ZnTiO3 (C2/m)

This crystal was modelled from ZnZrO3 (Cm; itself made from Al2O3 by substitution) by replacing Zr by Ti.

How was it computed?
We optimised the atoms and lattice with plane-wave PBE, keeping the symmetry. We then ran the hybrid PBE0+D3(BJ)-ATM on the result. For comparison we relaxed it with the machine-learned potential MACE-MPA-0+D3(BJ).

Computing times, on virtual CPUs of a shared Intel Xeon (Granite Rapids) server
Method | k-points | One run
PBE | 8×4×8 | 80 s on 1 CPU
r2SCAN+D3(BJ) | 8×4×8 | 80 s on 1 CPU
PBE0+D3(BJ)-ATM | 4×2×4 | 3.3 min on 1 CPU
MACE-MPA-0+D3(BJ) | n/a | under 1 s on 1 CPU
One run is the wall time to compute the 10-atom cell from scratch, at fixed geometry with those k-points, plus any analysis of its bands, orbitals and charges, which differs between methods.

Where are the atoms?
data_ZnTiO3
_symmetry_space_group_name_H-M 'C2/m'
_symmetry_Int_Tables_number 12
_cell_length_a 12.167
_cell_length_b 3.046
_cell_length_c 6.555
_cell_angle_alpha 90
_cell_angle_beta 105.89
_cell_angle_gamma 90
loop_
_atom_site_label
_atom_site_fract_x
_atom_site_fract_y
_atom_site_fract_z
O1 0.0014 0 0.1968
O2 0.391 0 0.4399
O3 0.6682 0 0.0772
Zn1 0.2628 0 0.1974
Ti1 0 0 0.5
Ti2 0 0.5 0

What does the calculation predict?
Band gap (eV): PBE gives 1.98, PBE0+D3(BJ)-ATM gives 4.27
Formation energy (eV/atom): PBE gives −2.333, MACE-MPA-0+D3(BJ) gives −2.497
Volume per atom (Å³): PBE gives 11.68, MACE-MPA-0+D3(BJ) gives 11.48
Bulk modulus (GPa): PBE gives 129, MACE-MPA-0+D3(BJ) gives 123

In PBE the gap is nearly direct; the valence edge is mainly O p; the conduction edge is mainly Ti d.

What has been measured?
A sample of this composition has been made, with a cell that fits R-3 (Kito et al., 2006).

What is known of its stability?
At 0 K, PBE finds it unstable, with imaginary vibration at the zone centre (down to 135i cm⁻¹).